Relaxed structures: Y3ScC2Se2

Films of Y3ScC2Se2 with (11-20) faces were cut to different thicknesses. Each has the bulk's composition, and bare surfaces. The in-plane lattice was held at the bulk's, and all atoms relaxed.

Y3ScC2Se2 (P3m1), relaxed in HSE06:
{"group": "P3m1", "cell": {"a": 3.694, "c": 12.99}, "sites": [["C", "1c", "2/3", "1/3", 0.4106], ["C", "1c", "2/3", "1/3", 0.8986], ["Sc", "1b", "1/3", "2/3", 0.8069], ["Se", "1a", 0, 0, 0.668], ["Se", "1b", "1/3", "2/3", 0.1541], ["Y", "1a", 0, 0, 0.3075], ["Y", "1a", 0, 0, 0.9998], ["Y", "1b", "1/3", "2/3", 0.5128]]}

Y3ScC2Se2 (P3m1), relaxed in PBEsol:
{"group": "P3m1", "cell": {"a": 3.66, "c": 12.896}, "sites": [["C", "1c", "2/3", "1/3", 0.4106], ["C", "1c", "2/3", "1/3", 0.8982], ["Sc", "1b", "1/3", "2/3", 0.8063], ["Se", "1a", 0, 0, 0.6682], ["Se", "1b", "1/3", "2/3", 0.1539], ["Y", "1a", 0, 0, 0.0003], ["Y", "1a", 0, 0, 0.3071], ["Y", "1b", "1/3", "2/3", 0.5138]]}

The (11-20) surface of Y3ScC2Se2 (P3m1), 3.7 Å film, relaxed in HSE06:
16
Lattice="12.9901 0 0 0 6.3976 0 0 0 14.83" pbc="T T F"
Se 10.988 1.42 6.183
Se 4.39 2.749 6.164
Y 6.256 0.597 6.677
Y 9.067 3.499 6.698
Y 12.839 3.637 6.702
Sc 2.616 0.834 7.017
C 1.284 5.472 7.087
C 7.66 5.251 7.195
C 7.66 2.052 7.635
C 1.284 2.273 7.743
Sc 2.616 4.033 7.813
Y 9.067 0.301 8.132
Y 12.839 0.438 8.128
Y 6.256 3.796 8.153
Se 10.988 4.618 8.647
Se 4.39 5.947 8.666

The (11-20) surface of Y3ScC2Se2 (P3m1), 3.7 Å film, relaxed in PBEsol:
16
Lattice="12.8963 0 0 0 6.3392 0 0 0 14.83" pbc="T T F"
Se 10.907 1.378 6.222
Se 4.363 2.756 6.198
Y 6.204 0.588 6.657
Y 9.012 3.479 6.673
Y 12.741 3.603 6.669
Sc 2.598 0.818 6.976
C 1.269 5.413 7.11
C 7.608 5.208 7.218
C 7.608 2.038 7.612
C 1.269 2.244 7.72
Sc 2.598 3.987 7.854
Y 9.012 0.31 8.157
Y 12.741 0.434 8.161
Y 6.204 3.758 8.173
Se 10.907 4.547 8.608
Se 4.363 5.925 8.632

The (11-20) surface of Y3ScC2Se2 (P3m1), 3.7 Å film, relaxed in r2SCAN:
16
Lattice="13.0123 0 0 0 6.4174 0 0 0 14.83" pbc="T T F"
Se 11.008 1.416 6.186
Se 4.395 2.766 6.166
Y 6.26 0.601 6.675
Y 9.088 3.512 6.695
Y 12.858 3.643 6.697
Sc 2.624 0.837 7.013
C 1.286 5.486 7.089
C 7.674 5.269 7.199
C 7.674 2.061 7.631
C 1.286 2.278 7.741
Sc 2.624 4.046 7.817
Y 9.088 0.303 8.135
Y 12.858 0.435 8.133
Y 6.26 3.81 8.155
Se 11.008 4.624 8.644
Se 4.395 5.974 8.664

The (11-20) surface of Y3ScC2Se2 (P3m1), 5.5 Å film, relaxed in HSE06:
24
Lattice="12.9901 0 0 0 6.3976 0 0 0 16.6599" pbc="T T F"
Se 4.267 2.645 6.02
Se 11.025 1.526 6.075
Y 6.396 0.785 6.537
Y 0.126 3.467 6.533
Y 8.945 3.407 6.567
Sc 2.448 0.836 6.745
C 7.657 5.289 6.789
C 1.311 5.435 6.836
Y 9.034 0.046 8.33
Y 12.827 0.172 8.33
C 7.665 2.096 8.33
C 1.27 2.202 8.33
Y 6.287 4.134 8.33
Sc 2.475 4.342 8.33
Se 11.01 4.384 8.33
Se 4.399 6.217 8.33
C 1.311 5.435 9.824
Sc 2.448 0.836 9.914
C 7.657 5.289 9.871
Y 6.396 0.785 10.123
Y 8.945 3.407 10.093
Y 0.126 3.467 10.127
Se 11.025 1.526 10.585
Se 4.267 2.645 10.64

The (11-20) surface of Y3ScC2Se2 (P3m1), 5.5 Å film, relaxed in PBEsol:
24
Lattice="12.8963 0 0 0 6.3392 0 0 0 16.6599" pbc="T T F"
Se 4.218 2.704 6.147
Se 10.932 1.466 6.151
Y 0.133 3.4 6.544
Y 6.348 0.82 6.56
Y 8.885 3.368 6.58
Sc 2.429 0.835 6.76
C 7.599 5.256 6.8
C 1.307 5.363 6.85
Y 8.994 0.051 8.33
Y 12.726 0.137 8.33
C 7.608 2.085 8.33
C 1.263 2.157 8.33
Y 6.22 4.113 8.33
Sc 2.499 4.268 8.33
Se 10.935 4.302 8.33
Se 4.365 6.194 8.33
C 1.307 5.363 9.81
Sc 2.429 0.835 9.9
C 7.599 5.256 9.86
Y 6.348 0.82 10.1
Y 0.133 3.4 10.116
Y 8.885 3.368 10.08
Se 10.932 1.466 10.509
Se 4.218 2.704 10.513

The (11-20) surface of Y3ScC2Se2 (P3m1), 5.5 Å film, relaxed in r2SCAN:
24
Lattice="13.0123 0 0 0 6.4174 0 0 0 16.6599" pbc="T T F"
Se 4.27 2.675 6.048
Se 11.041 1.517 6.089
Y 6.403 0.795 6.535
Y 0.131 3.469 6.527
Y 8.963 3.417 6.563
Sc 2.453 0.842 6.747
C 7.669 5.309 6.787
C 1.316 5.445 6.835
Y 9.058 0.051 8.33
Y 12.845 0.166 8.33
C 7.677 2.105 8.33
C 1.274 2.202 8.33
Y 6.286 4.146 8.33
Sc 2.492 4.347 8.33
Se 11.03 4.393 8.33
Se 4.404 6.24 8.33
C 1.316 5.445 9.825
Sc 2.453 0.842 9.913
C 7.669 5.309 9.873
Y 6.403 0.795 10.125
Y 8.963 3.417 10.096
Y 0.131 3.469 10.133
Se 11.041 1.517 10.571
Se 4.27 2.675 10.611

The (11-20) surface of Y3ScC2Se2 (P3m1), 7.3 Å film, relaxed in HSE06:
32
Lattice="12.9901 0 0 0 6.3976 0 0 0 18.4899" pbc="T T F"
Se 11.021 1.4 6.129
Se 4.291 2.796 6.133
Y 8.957 3.392 6.537
Y 6.359 0.796 6.562
Y 0.085 3.44 6.552
Sc 2.499 0.894 6.861
C 7.667 5.302 6.909
C 1.339 5.398 6.989
C 7.67 2.101 7.999
C 1.271 2.198 8.132
Y 9.05 0.136 8.224
Y 6.27 4.053 8.192
Se 10.981 4.413 8.194
Y 12.859 0.189 8.253
Sc 2.512 4.209 8.26
Se 4.379 6.2 8.327
Sc 2.512 1.01 10.23
Se 4.379 3.001 10.162
Y 12.859 3.387 10.237
Y 6.27 0.854 10.298
Se 10.981 1.214 10.296
Y 9.05 3.335 10.266
C 1.271 5.397 10.358
C 7.67 5.3 10.491
C 1.339 2.199 11.501
C 7.667 2.103 11.581
Sc 2.499 4.093 11.629
Y 0.085 0.241 11.937
Y 6.359 3.995 11.928
Y 8.957 0.193 11.953
Se 11.021 4.598 12.361
Se 4.291 5.995 12.357

The (11-20) surface of Y3ScC2Se2 (P3m1), 7.3 Å film, relaxed in PBEsol:
32
Lattice="12.8963 0 0 0 6.3392 0 0 0 18.4899" pbc="T T F"
Se 10.935 1.361 6.212
Se 4.256 2.813 6.231
Y 6.31 0.81 6.585
Y 0.088 3.39 6.571
Y 8.889 3.352 6.554
Sc 2.478 0.89 6.868
C 7.613 5.261 6.934
C 1.331 5.34 7.011
C 7.613 2.086 8.047
C 1.263 2.169 8.169
Y 6.221 4.04 8.238
Se 10.903 4.357 8.184
Y 8.997 0.127 8.261
Y 12.76 0.169 8.284
Sc 2.507 4.166 8.294
Se 4.342 6.155 8.318
Sc 2.507 0.997 10.196
Se 4.342 2.986 10.172
Y 8.997 3.297 10.229
Y 12.76 3.339 10.206
Y 6.221 0.87 10.252
Se 10.903 1.188 10.306
C 1.263 5.339 10.321
C 7.613 5.256 10.443
C 1.331 2.17 11.479
C 7.613 2.092 11.556
Sc 2.478 4.059 11.622
Y 0.088 0.221 11.919
Y 8.889 0.182 11.936
Y 6.31 3.98 11.905
Se 10.935 4.531 12.278
Se 4.256 5.982 12.259

The (11-20) surface of Y3ScC2Se2 (P3m1), 7.3 Å film, relaxed in r2SCAN:
32
Lattice="13.0123 0 0 0 6.4174 0 0 0 18.4899" pbc="T T F"
Se 11.039 1.395 6.133
Se 4.295 2.816 6.142
Y 0.084 3.446 6.544
Y 8.976 3.403 6.528
Y 6.365 0.801 6.553
Sc 2.506 0.898 6.856
C 7.68 5.32 6.906
C 1.343 5.412 6.986
C 7.682 2.109 7.996
C 1.272 2.204 8.132
Y 9.07 0.139 8.221
Y 6.274 4.066 8.188
Se 11.001 4.425 8.189
Y 12.878 0.187 8.252
Sc 2.524 4.219 8.254
Se 4.386 6.221 8.32
Sc 2.524 1.01 10.236
Se 4.386 3.012 10.17
Y 12.878 3.395 10.238
Y 6.274 0.857 10.302
Se 11.001 1.216 10.301
Y 9.07 3.347 10.269
C 1.272 5.412 10.358
C 7.682 5.318 10.494
C 1.343 2.203 11.503
C 7.68 2.111 11.584
Sc 2.506 4.107 11.634
Y 0.084 0.237 11.946
Y 6.365 4.01 11.937
Y 8.976 0.195 11.962
Se 4.295 6.025 12.348
Se 11.039 4.604 12.357

The (11-20) surface of Y3ScC2Se2 (P3m1), 9.1 Å film, relaxed in HSE06:
40
Lattice="12.9901 0 0 0 6.3976 0 0 0 20.3198" pbc="T T F"
Se 4.243 2.651 5.923
Se 11.064 1.451 6.058
Y 6.348 0.818 6.527
Y 0.187 3.422 6.541
Y 8.954 3.367 6.515
Sc 2.515 0.863 6.842
C 7.652 5.289 6.787
C 1.37 5.4 6.946
Y 9.03 0.031 8.229
Y 12.848 0.128 8.248
C 7.66 2.105 8.175
Se 10.996 4.339 8.196
C 1.279 2.173 8.312
Y 6.297 4.169 8.256
Sc 2.473 4.36 8.438
Se 4.398 6.281 8.353
Y 6.41 0.986 10.16
Sc 2.375 1.065 10.16
Se 10.931 1.201 10.16
Se 4.311 3.059 10.16
Y 8.957 3.275 10.16
Y 12.958 3.303 10.16
C 7.676 5.303 10.16
C 1.275 5.4 10.16
Sc 2.473 4.36 11.881
C 1.279 2.173 12.008
Se 4.398 6.281 11.967
Y 9.03 0.031 12.09
Y 12.848 0.128 12.072
C 7.66 2.105 12.145
Y 6.297 4.169 12.064
Se 10.996 4.339 12.124
C 1.37 5.4 13.374
Sc 2.515 0.863 13.478
C 7.652 5.289 13.532
Y 6.348 0.818 13.793
Y 0.187 3.422 13.779
Y 8.954 3.367 13.804
Se 11.064 1.451 14.262
Se 4.243 2.651 14.397

The (11-20) surface of Y3ScC2Se2 (P3m1), 9.1 Å film, relaxed in PBEsol:
40
Lattice="12.8963 0 0 0 6.3392 0 0 0 20.3198" pbc="T T F"
Se 10.971 1.403 6.148
Se 4.213 2.746 6.122
Y 8.889 3.324 6.543
Y 6.296 0.838 6.57
Y 0.17 3.368 6.571
C 7.593 5.25 6.816
Sc 2.493 0.871 6.871
C 1.363 5.34 6.966
C 7.605 2.089 8.195
Se 10.916 4.279 8.212
Y 8.98 0.029 8.258
Y 12.755 0.103 8.285
C 1.272 2.14 8.326
Y 6.231 4.135 8.279
Sc 2.487 4.287 8.435
Se 4.358 6.236 8.371
Sc 2.379 1.042 10.16
Y 6.357 0.992 10.16
Se 10.856 1.189 10.16
Se 4.282 3.027 10.16
Y 8.898 3.235 10.16
Y 12.869 3.26 10.16
C 1.27 5.335 10.16
C 7.622 5.261 10.16
Sc 2.487 4.287 11.885
Se 4.358 6.236 11.949
Y 12.755 0.103 12.035
C 1.272 2.14 11.993
Y 6.231 4.135 12.041
Y 8.98 0.029 12.062
C 7.605 2.089 12.125
Se 10.916 4.279 12.108
Sc 2.493 0.871 13.449
C 1.363 5.34 13.354
C 7.593 5.25 13.504
Y 6.296 0.838 13.75
Y 0.17 3.368 13.749
Y 8.889 3.324 13.776
Se 10.971 1.403 14.171
Se 4.213 2.746 14.197

The (11-20) surface of Y3ScC2Se2 (P3m1), 9.1 Å film, relaxed in r2SCAN:
40
Lattice="13.0123 0 0 0 6.4174 0 0 0 20.3198" pbc="T T F"
Se 4.251 2.685 5.951
Se 11.085 1.444 6.061
Y 6.356 0.823 6.519
Y 0.189 3.43 6.531
Y 8.973 3.372 6.506
Sc 2.52 0.873 6.841
C 7.664 5.305 6.779
C 1.374 5.417 6.941
Y 9.049 0.03 8.226
Y 12.865 0.128 8.243
C 7.672 2.11 8.17
Y 6.297 4.177 8.246
Se 11.016 4.351 8.189
C 1.281 2.178 8.31
Se 4.404 6.3 8.343
Sc 2.485 4.373 8.437
Y 6.414 0.988 10.16
Sc 2.384 1.071 10.16
Se 10.949 1.204 10.16
Se 4.32 3.067 10.16
Y 8.972 3.283 10.16
Y 12.976 3.313 10.16
C 7.689 5.32 10.16
C 1.279 5.413 10.16
Sc 2.485 4.373 11.883
C 1.281 2.178 12.01
Se 4.404 6.3 11.977
Y 9.049 0.03 12.094
Y 12.865 0.128 12.077
C 7.672 2.11 12.15
Y 6.297 4.177 12.073
Se 11.016 4.351 12.131
C 1.374 5.417 13.378
Sc 2.52 0.873 13.479
C 7.664 5.305 13.541
Y 6.356 0.823 13.801
Y 0.189 3.43 13.789
Y 8.973 3.372 13.813
Se 11.085 1.444 14.259
Se 4.251 2.685 14.368
